Relaxed structures: Ba4HfO6

In Ba4HfO6, one Ba atom in 16 (6-fold site) was replaced by Sr or La. All runs used one cell of 44 atoms, in which the atoms and the lattice relaxed.

Ba4HfO6 (R-3c), relaxed in r2SCAN:
{"group": "R-3c", "cell": {"a": 10.39, "c": 12.91}, "sites": [["Ba", "6a", 0, 0, 0.25], ["Ba", "18e", 0, 0.3613, 0.75], ["Hf", "6b", 0, 0, 0], ["O", "36f", 0.023, 0.1762, 0.9043]]}

Ba4HfO6 (R-3c), relaxed in PBEsol:
{"group": "R-3c", "cell": {"a": 10.288, "c": 12.789}, "sites": [["Ba", "6a", 0, 0, 0.25], ["Ba", "18e", 0, 0.3612, 0.75], ["Hf", "6b", 0, 0, 0], ["O", "36f", 0.0229, 0.1773, 0.9036]]}

Ba4HfO6 (R-3c), relaxed in r2SCAN+D3(BJ):
{"group": "R-3c", "cell": {"a": 10.344, "c": 12.874}, "sites": [["Ba", "6a", 0, 0, 0.25], ["Ba", "18e", 0, 0.361, 0.75], ["Hf", "6b", 0, 0, 0], ["O", "36f", 0.0228, 0.1766, 0.9042]]}

Sr substituting for Ba (6-fold site) in Ba4HfO6 (R-3c), 1 in 16, relaxed in r2SCAN:
{"group": "R32", "cell": {"a": 10.406, "c": 25.553}, "sites": [["Ba", "3a", 0, 0, 0], ["Ba", "6c", 0, 0, 0.2514], ["Ba", "9d", 0, 0.6385, 0], ["Ba", "9e", 0, 0.6424, 0.5], ["Ba", "18f", 0.0005, 0.3612, 0.7511], ["Hf", "6c", 0, 0, 0.1256], ["Hf", "6c", 0, 0, 0.3779], ["O", "18f", 0.0212, 0.8451, 0.9229], ["O", "18f", 0.0216, 0.1749, 0.1736], ["O", "18f", 0.0236, 0.1761, 0.6706], ["O", "18f", 0.024, 0.8499, 0.4272], ["Sr", "3b", 0, 0, 0.5]]}

Sr substituting for Ba (6-fold site) in Ba4HfO6 (R-3c), 1 in 16, relaxed in PBEsol:
{"group": "R32", "cell": {"a": 10.302, "c": 25.323}, "sites": [["Ba", "3b", 0, 0, 0.5], ["Ba", "6c", 0, 0, 0.2487], ["Ba", "9d", 0, 0.6424, 0], ["Ba", "9e", 0, 0.6386, 0.5], ["Ba", "18f", 0.0005, 0.361, 0.251], ["Hf", "6c", 0, 0, 0.1223], ["Hf", "6c", 0, 0, 0.3745], ["O", "18f", 0.0212, 0.844, 0.4233], ["O", "18f", 0.0217, 0.1761, 0.6739], ["O", "18f", 0.0236, 0.1772, 0.1711], ["O", "18f", 0.024, 0.8488, 0.9273], ["Sr", "3a", 0, 0, 0]]}

Sr substituting for Ba (6-fold site) in Ba4HfO6 (R-3c), 1 in 16, relaxed in r2SCAN+D3(BJ):
{"group": "R32", "cell": {"a": 10.36, "c": 25.479}, "sites": [["Ba", "3a", 0, 0, 0], ["Ba", "6c", 0, 0, 0.2514], ["Ba", "9d", 0, 0.6387, 0], ["Ba", "9e", 0, 0.6424, 0.5], ["Ba", "18f", 0.0005, 0.3608, 0.7511], ["Hf", "6c", 0, 0, 0.1256], ["Hf", "6c", 0, 0, 0.3779], ["O", "18f", 0.0212, 0.8446, 0.923], ["O", "18f", 0.0215, 0.1753, 0.1736], ["O", "18f", 0.0234, 0.1765, 0.6707], ["O", "18f", 0.0238, 0.8494, 0.4272], ["Sr", "3b", 0, 0, 0.5]]}

La substituting for Ba (6-fold site) in Ba4HfO6 (R-3c), 1 in 16, spin-polarized, relaxed in r2SCAN:
{"group": "R32", "cell": {"a": 10.443, "c": 25.547}, "sites": [["Ba", "3a", 0, 0, 0], ["Ba", "6c", 0, 0, 0.2508], ["Ba", "9d", 0, 0.6395, 0], ["Ba", "9e", 0, 0.6386, 0.5], ["Ba", "18f", 0.0025, 0.3616, 0.7514], ["Hf", "6c", 0, 0, 0.1253], ["Hf", "6c", 0, 0, 0.3767], ["La", "3b", 0, 0, 0.5], ["O", "18f", 0.0201, 0.8515, 0.43], ["O", "18f", 0.0203, 0.8446, 0.9231], ["O", "18f", 0.0205, 0.1737, 0.1731], ["O", "18f", 0.0223, 0.1748, 0.6689]]}

La substituting for Ba (6-fold site) in Ba4HfO6 (R-3c), 1 in 16, spin-polarized, relaxed in PBEsol (doubtful):
{"group": "R32", "cell": {"a": 10.337, "c": 25.304}, "sites": [["Ba", "3a", 0, 0, 0], ["Ba", "6c", 0, 0, 0.2508], ["Ba", "9d", 0, 0.64, 0], ["Ba", "9e", 0, 0.6391, 0.5], ["Ba", "18f", 0.0025, 0.3605, 0.7513], ["Hf", "6c", 0, 0, 0.1253], ["Hf", "6c", 0, 0, 0.3767], ["La", "3b", 0, 0, 0.5], ["O", "18f", 0.0198, 0.8431, 0.9236], ["O", "18f", 0.0205, 0.175, 0.1734], ["O", "18f", 0.0212, 0.8509, 0.4302], ["O", "18f", 0.0231, 0.1767, 0.6695]]}

La substituting for Ba (6-fold site) in Ba4HfO6 (R-3c), 1 in 16, spin-polarized, relaxed in r2SCAN+D3(BJ):
{"group": "R32", "cell": {"a": 10.396, "c": 25.472}, "sites": [["Ba", "3a", 0, 0, 0], ["Ba", "6c", 0, 0, 0.2507], ["Ba", "9d", 0, 0.6397, 0], ["Ba", "9e", 0, 0.6388, 0.5], ["Ba", "18f", 0.0024, 0.361, 0.7513], ["Hf", "6c", 0, 0, 0.1253], ["Hf", "6c", 0, 0, 0.3766], ["La", "3b", 0, 0, 0.5], ["O", "18f", 0.0202, 0.844, 0.9232], ["O", "18f", 0.0204, 0.8511, 0.4298], ["O", "18f", 0.0205, 0.1742, 0.1731], ["O", "18f", 0.0223, 0.1754, 0.6692]]}
